Crystal record: Ti2PtZn (P4/mmm)

This crystal was derived from Ti2PdZn (P4/mmm; itself made from CuZr by substitution) by replacing Pd by Pt.

We optimised the atoms and lattice with plane-wave PBEsol in VASP, keeping the symmetry. We then ran SCAN (VASP) on the result. For comparison we relaxed it with the machine-learned potential MACE-MPA-0.

Computing times, on virtual CPUs of a shared server
Method | k-points | One run
PBEsol (VASP) | 13×13×7 | 2.3 min on 1 CPU
SCAN (VASP) | 13×13×7 | 23 min on 1 CPU
MACE-MPA-0 | n/a | under 1 s on 1 CPU
One run is the wall time to compute the 4-atom cell from scratch, at fixed geometry with those k-points, plus any analysis of its bands, orbitals and charges, which differs between methods.

A machine-learned potential finds that this structure, once disturbed, distorts and gains at least 47 meV per atom. The density of states is a broadened average over interpolated bands, and can be 20% or more from the value at the Fermi level itself. The Fermi velocity is from interpolated bands, which at times puts it 10 to 20% too low.

The crystal is tetragonal (P4/mmm). Its primitive cell in JSON:
{"lattice_angstrom": [[3.2123, 0.0, 0.0], [0.0, 3.2123, 0.0], [0.0, 0.0, 5.8673]], "species": ["Ti", "Ti", "Zn", "Pt"], "fractional": [[0.5, 0.5, 0.2507], [0.5, 0.5, 0.7493], [0.0, 0.0, 0.5], [0.0, 0.0, 0.0]]}

At 0 K, MACE-MPA-0 finds almost no stiffness against one strain.

Formation energy (eV/atom): PBEsol gives −0.536, MACE-MPA-0 gives −0.528
Volume per atom (Å³): PBEsol gives 15.14, MACE-MPA-0 gives 15.70
Density of states at E_F (states/eV per atom): PBEsol gives 0.98, SCAN gives 0.90
Mean Fermi velocity (10⁵ m/s): PBEsol gives 2.9, SCAN gives 3.1

It has no band gap in PBEsol, and the states at the Fermi level are mainly Ti d.